Relaxed structures: Ba2ZrTiO6

A uniaxial stress strained Ba2ZrTiO6 along [001]. Positive strain is tensile. The atoms and the rest of the lattice relaxed, so that the only stress is the imposed one.

Ba2ZrTiO6 (Fm-3m), -0.5% uniaxial strain along [001], relaxed in PBEsol (GPAW):
{"group": "I4/mmm", "cell": {"a": 5.772, "c": 8.113}, "sites": [["Ba", "4d", 0, 0.5, 0.25], ["O", "4e", 0, 0, 0.2431], ["O", "8h", 0.2433, 0.2433, 0], ["Ti", "2a", 0, 0, 0], ["Zr", "2b", 0, 0, 0.5]]}

Ba2ZrTiO6 (Fm-3m), +0.5% uniaxial strain along [001], relaxed in PBEsol (GPAW):
{"group": "I4/mmm", "cell": {"a": 5.759, "c": 8.194}, "sites": [["Ba", "4d", 0, 0.5, 0.25], ["O", "4e", 0, 0, 0.2565], ["O", "8h", 0.2432, 0.2432, 0.5], ["Ti", "2b", 0, 0, 0.5], ["Zr", "2a", 0, 0, 0]]}

Ba2ZrTiO6 (Fm-3m), +1% uniaxial strain along [001], relaxed in PBEsol (GPAW):
{"group": "I4/mmm", "cell": {"a": 5.752, "c": 8.235}, "sites": [["Ba", "4d", 0, 0.5, 0.25], ["O", "4e", 0, 0, 0.2437], ["O", "8h", 0.2431, 0.2431, 0], ["Ti", "2a", 0, 0, 0], ["Zr", "2b", 0, 0, 0.5]]}

Ba2ZrTiO6 (Fm-3m), +1% uniaxial strain along [001], other dimensions held, relaxed in PBEsol (GPAW):
{"group": "I4/mmm", "cell": {"a": 5.766, "c": 8.235}, "sites": [["Ba", "4d", 0, 0.5, 0.25], ["O", "4e", 0, 0, 0.2563], ["O", "8h", 0.2431, 0.2431, 0.5], ["Ti", "2b", 0, 0, 0.5], ["Zr", "2a", 0, 0, 0]]}
